Relaxed structures: Zr2Cu

Films of Zr2Cu with (110) faces were cut to different thicknesses. Each has the bulk's composition, and bare surfaces. The in-plane lattice was held at the bulk's, and all atoms relaxed.

The (110) surface of Zr2Cu (I4/mmm), 4.5 Å film, relaxed in r2SCAN (VASP):
6
Lattice="6.0368 0.0116 0 -1.7252 4.2137 0 0 0 15.2551" pbc="T T F"
Zr 1.606 0.657 6.579
Zr 2.706 3.568 6.579
Cu -0.863 2.107 6.715
Cu 0 0 8.54
Zr 3.568 1.461 8.677
Zr 0.743 2.764 8.677

The (110) surface of Zr2Cu (I4/mmm), 4.5 Å film, relaxed in PBEsol (GPAW):
6
Lattice="5.9517 0 0 -1.709 4.174 0 0 0 15.2551" pbc="T T F"
Zr 1.581 0.647 6.589
Zr 2.662 3.527 6.589
Cu -0.854 2.087 6.676
Cu 0 0 8.579
Zr 3.516 1.44 8.666
Zr 0.726 2.734 8.666

The (110) surface of Zr2Cu (I4/mmm), 6.8 Å film, relaxed in r2SCAN (VASP):
9
Lattice="6.0368 0.0116 0 -1.7252 4.2137 0 0 0 17.5103" pbc="T T F"
Zr 1.531 0.627 6.548
Zr 2.781 3.598 6.548
Cu -0.863 2.107 6.651
Cu 0 0 8.755
Zr 3.572 1.463 8.755
Zr 0.74 2.763 8.755
Cu -0.863 2.107 10.859
Zr 1.531 0.627 10.962
Zr 2.781 3.598 10.962

The (110) surface of Zr2Cu (I4/mmm), 9.0 Å film, relaxed in r2SCAN (VASP):
12
Lattice="6.0368 0.0116 0 -1.7252 4.2137 0 0 0 19.7654" pbc="T T F"
Zr 1.527 0.625 6.545
Zr 2.784 3.6 6.545
Cu -0.863 2.107 6.614
Zr 3.567 1.461 8.723
Zr 0.744 2.765 8.723
Cu 0 0 8.757
Zr 1.607 0.658 11.042
Cu -0.863 2.107 11.008
Zr 2.705 3.567 11.042
Cu 0 0 13.151
Zr 3.647 1.493 13.22
Zr 0.665 2.732 13.22

The (110) surface of Zr2Cu (I4/mmm), 11.3 Å film, relaxed in r2SCAN (VASP):
15
Lattice="6.0368 0.0116 0 -1.7252 4.2137 0 0 0 22.0206" pbc="T T F"
Zr 1.54 0.63 6.533
Zr 2.772 3.595 6.533
Cu -0.863 2.107 6.616
Cu 0 0 8.701
Zr 3.573 1.463 8.726
Zr 0.738 2.762 8.726
Zr 1.594 0.653 11.01
Cu -0.863 2.107 11.01
Zr 2.717 3.573 11.01
Cu 0 0 13.32
Zr 3.573 1.463 13.295
Zr 0.738 2.762 13.295
Cu -0.863 2.107 15.405
Zr 1.54 0.63 15.488
Zr 2.772 3.595 15.488
